Ho5Mn3Ga2 (I213)

The starting structure is that of Pr5Ru3Al2 (I213), with Pr replaced by Ho, Ru replaced by Mn, and Al replaced by Ga.

Method
VASP relaxed the atoms and the lattice in PBE, with PBE PAW potentials (Mn_pv, Ga_d, Ho_3), a 520 eV cutoff, Gaussian smearing of 0.1 eV and 4×4×4 k-points along the computed cell's own vectors. The spins are collinear and spin–orbit coupling is left out, so no moment has an orbital part. An atom's moment is the part within a sphere round it, so the atoms' moments needn't add up to the cell's. In a test, such moments on V to Ni lay typically 0.2 to 0.4 μB from measured ordered moments. In a test, a search of spin orders like the one below ended with antiparallel spins for three in four known antiferromagnets, and with parallel ones for seven in eight ferromagnets.

Computing times, on virtual CPUs of a shared Intel Xeon server
Method | k-points | Work | Runs | Total CPU time
PBE (VASP) | 4×4×4 | 1 cell of 20 atoms, relaxed | 7 | 6.9 h
A total includes any relaxation, mostly from another method's geometry, and further runs for band edges, spin states, other properties or references, whose cells and meshes can differ.

The 4f electrons of Ho are frozen in the core, as in Ho³⁺, so no computed moment includes theirs. By Hund's rules the free ion has 10 μB, from spin and orbit together, and a crystal's field can lower that. The PBE formation energy is against the pure elements, each relaxed by the same method, and has no fitted corrections. In a test on known compounds, such values lay typically 0.05 eV per atom from measured enthalpies, and over 0.18 in one case of ten. It doesn't show whether the crystal is stable against other compounds.

Results
Property | Method and value
Net spin moment of the 20-atom cell, without the 4f electrons of Ho | PBE gives 13.95 μB
Formation energy | PBE gives −0.076 eV/atom
Volume | PBE gives 22.12 Å³ per atom

In PBE the state given has parallel spins, and no gap or one of under 0.1 eV. Its spins started with sizes of 4 μB on Mn. The crystal was first relaxed from a start with parallel spins, and two other patterns of signs were then tried at that geometry. The first state is the one given. The nearest other had antiparallel spins that don't cancel, with a net moment of 9.07 μB for this cell, and lay 39 meV per atom of Mn above it. An order that wasn't tried may lie lower. The relaxation kept the symmetry of the atoms and their starting spins. Any distortions of under 0.02 Å were then averaged out.

Structure
The crystal is cubic (I213). Its 20-atom cell in JSON:
{"lattice_angstrom": [[-4.7998, 4.7998, 4.7998], [4.7998, -4.7998, 4.7998], [4.7998, 4.7998, -4.7998]], "species": ["Mn", "Mn", "Mn", "Mn", "Mn", "Mn", "Ga", "Ga", "Ga", "Ga", "Ho", "Ho", "Ho", "Ho", "Ho", "Ho", "Ho", "Ho", "Ho", "Ho"], "fractional": [[0.25, 0.1252, 0.8752], [0.75, 0.3748, 0.6248], [0.8752, 0.25, 0.1252], [0.1252, 0.8752, 0.25], [0.6248, 0.75, 0.3748], [0.3748, 0.6248, 0.75], [0.601, 0.601, 0.601], [0.5, 0.0, 0.899], [0.899, 0.5, 0.0], [0.0, 0.899, 0.5], [0.25, 0.6887, 0.4387], [0.75, 0.8113, 0.0613], [0.4387, 0.25, 0.6887], [0.6887, 0.4387, 0.25], [0.0613, 0.75, 0.8113], [0.8113, 0.0613, 0.75], [0.2332, 0.2332, 0.2332], [0.5, 0.0, 0.2668], [0.2668, 0.5, 0.0], [0.0, 0.2668, 0.5]]}

Spin moments in μB, without the 4f electrons of Ho, in the same order of atoms:
PBE: 2.75 2.75 2.75 2.75 2.75 2.75 −0.05 −0.05 −0.05 −0.05 −0.20 −0.20 −0.20 −0.20 −0.20 −0.20 −0.31 −0.31 −0.31 −0.31